SrZnVF7 (C2)

The starting structure is that of BaCuFeF7 (C2), with Fe replaced by V, Ba replaced by Sr, and Cu replaced by Zn.

VASP relaxed the atoms and the lattice in PBE+U, with PBE PAW potentials (F, V_pv, Zn, Sr_sv), a 520 eV cutoff, Gaussian smearing of 0.05 eV, U = 3.25 eV on V d and 3×3×5 k-points along the computed cell's own vectors. r2SCAN was run once at that geometry, with no U, from the same starting spins. The spins are collinear and spin–orbit coupling is left out, so no moment has an orbital part. An atom's moment is the part within a sphere round it, so the atoms' moments needn't add up to the cell's. In a test, such moments on V to Ni lay typically 0.2 to 0.4 μB from measured ordered moments. In a test, a search of spin orders like the one below ended with antiparallel spins for three in four known antiferromagnets, and with parallel ones for seven in eight ferromagnets.

Computing times, on virtual CPUs of a shared server
Method | k-points | Work | Runs | Total CPU time
PBE+U (VASP) | 3×3×5 | 1 cell of 20 atoms, relaxed | 7 | 18 h
r2SCAN (VASP) | 3×3×5 | 1 cell of 20 atoms, fixed geometry | 1 | 4.5 h
A total includes any relaxation, mostly from another method's geometry, and further runs for band edges, spin states, other properties or references, whose cells and meshes can differ.

The PBE+U formation energy is against the pure elements, each relaxed by the same method but with no U on V. It includes the fitted corrections of Wang et al. (2021) that the Materials Project uses: −0.462 eV for each F and −1.700 eV for each V. In a test on known compounds, such values lay typically 0.05 eV per atom from measured enthalpies, and over 0.18 in one case of ten. It doesn't show whether the crystal is stable against other compounds.

Net spin moment of the 20-atom cell: PBE+U gives 4.00 μB, r2SCAN gives 4.00 μB
Formation energy: PBE+U gives −3.317 eV/atom
Volume: PBE+U gives 13.57 Å³ per atom

In PBE+U the state given has parallel spins, and a gap at the computed k-points. Its spins started with sizes of 3 μB on V. The crystal was first relaxed from a start with parallel spins, and one other pattern of signs was then tried at that geometry. The first state is the one given. The other had antiparallel spins that cancel, and lay 7 meV per atom of V above it. So small a difference leaves the true order open. The relaxation kept the symmetry of the atoms and their starting spins. Any distortions of under 0.02 Å were then averaged out.

The crystal is monoclinic (C2). Its 20-atom cell in JSON:
{"lattice_angstrom": [[5.5462, -5.1372, 0.0392], [5.5462, 5.1372, 0.0392], [-2.7775, 0.0, 4.7419]], "species": ["F", "F", "F", "F", "F", "F", "F", "F", "F", "F", "F", "F", "F", "F", "V", "V", "Zn", "Zn", "Sr", "Sr"], "fractional": [[0.6721, 0.5704, 0.2743], [0.4296, 0.3279, 0.7257], [0.3256, 0.4239, 0.222], [0.5761, 0.6744, 0.778], [0.0636, 0.4697, 0.4959], [0.5303, 0.9364, 0.5041], [0.9458, 0.5112, 0.9959], [0.4888, 0.0542, 0.0041], [0.817, 0.9302, 0.2546], [0.0698, 0.183, 0.7454], [0.1806, 0.0862, 0.2318], [0.9138, 0.8194, 0.7682], [0.1912, 0.8088, 0.5], [0.8088, 0.1912, 0.0], [0.0753, 0.3025, 0.1274], [0.6975, 0.9247, 0.8726], [0.92, 0.7071, 0.373], [0.2929, 0.08, 0.627], [0.6512, 0.3488, 0.5], [0.3498, 0.6502, 0.0]]}

Spin moments in μB, in the same order of atoms:
PBE+U: 0.00 0.00 0.01 0.01 0.00 0.00 0.00 0.00 0.00 0.00 0.00 0.00 0.00 0.00 1.90 1.90 0.00 0.00 0.00 0.00
r2SCAN: 0.00 0.00 0.01 0.01 0.00 0.00 0.00 0.00 0.00 0.00 0.01 0.01 0.00 0.01 1.86 1.86 0.00 0.00 0.00 0.00